Relaxed structures: Fe2NiAs

Films of Fe2NiAs were cut with (100) or (110) faces. Each has the bulk's composition, and bare surfaces. Indices refer to the conventional cell of the ordered crystal (I-4). The in-plane lattice was held at the bulk's, and all atoms relaxed.

The (100) surface of Fe2NiAs (I-4), 9.1 Å film, spin-polarized, relaxed in PBEsol:
32
Lattice="4.5237 0 0 0 9.0978 0 0 0 21.5727" pbc="T T F"
As 0.883 6.803 6.114
Fe 3.14 7.521 6.7
Fe 4.316 4.716 6.976
Fe 0.871 8.811 7.519
As 3.157 0.554 7.734
Ni 2.895 2.853 7.656
Fe 2.264 5.565 7.694
Ni 0.066 6.542 8.417
As 1.155 3.795 8.73
Ni 2.27 7.654 9.042
Ni 0.074 1.805 9.139
Fe 3.496 4.39 9.481
Fe 0.091 8.498 9.804
Fe 2.184 0.871 10.013
Fe 1.277 5.716 10.437
As 3.527 6.495 10.551
As 3.527 2.603 11.022
Fe 1.277 3.382 11.135
Fe 2.184 8.227 11.559
Fe 0.091 0.6 11.768
Fe 3.496 4.708 12.091
Ni 0.074 7.293 12.434
Ni 2.27 1.444 12.531
As 1.155 5.303 12.843
Ni 0.066 2.556 13.155
As 3.157 8.543 13.839
Fe 2.264 3.533 13.879
Ni 2.895 6.245 13.917
Fe 0.871 0.287 14.054
Fe 4.316 4.382 14.597
Fe 3.14 1.577 14.873
As 0.883 2.295 15.459

The (110) surface of Fe2NiAs (I-4), 12.9 Å film, spin-polarized, relaxed in PBEsol:
32
Lattice="4.5237 0 0 -2.2618 6.4331 0 0 0 24.5294" pbc="T T F"
As 3.205 1.281 6.696
As -1.293 4.836 6.752
Ni 0.063 3.057 6.929
Fe 0.953 0.693 7.056
Fe 0.985 5.402 7.101
Fe 2.179 3.063 7.908
Ni 2.458 0.492 8.939
Fe 0.23 1.783 9.024
Ni 2.481 5.614 9.046
Fe 0.197 4.344 9.092
Fe 2.059 3.054 10.186
As 3.393 1.252 10.881
Fe 1.137 0.692 11.149
As -1.149 4.799 11.072
Fe 1.102 5.395 11.278
Ni 0.095 2.977 11.713
Ni 2.357 3.456 12.816
Fe 3.364 1.038 13.251
Fe -1.125 5.741 13.38
As 1.113 1.634 13.457
As 1.131 5.181 13.649
Fe -0.203 3.38 14.343
Fe 2.459 2.089 15.438
Ni 0.219 0.819 15.483
Fe 2.491 4.65 15.506
Ni 0.196 5.941 15.591
Fe -0.082 3.37 16.621
Fe 3.247 1.031 17.429
Fe -1.309 5.74 17.473
Ni 2.325 3.377 17.6
As 0.969 1.597 17.778
As 0.943 5.152 17.833
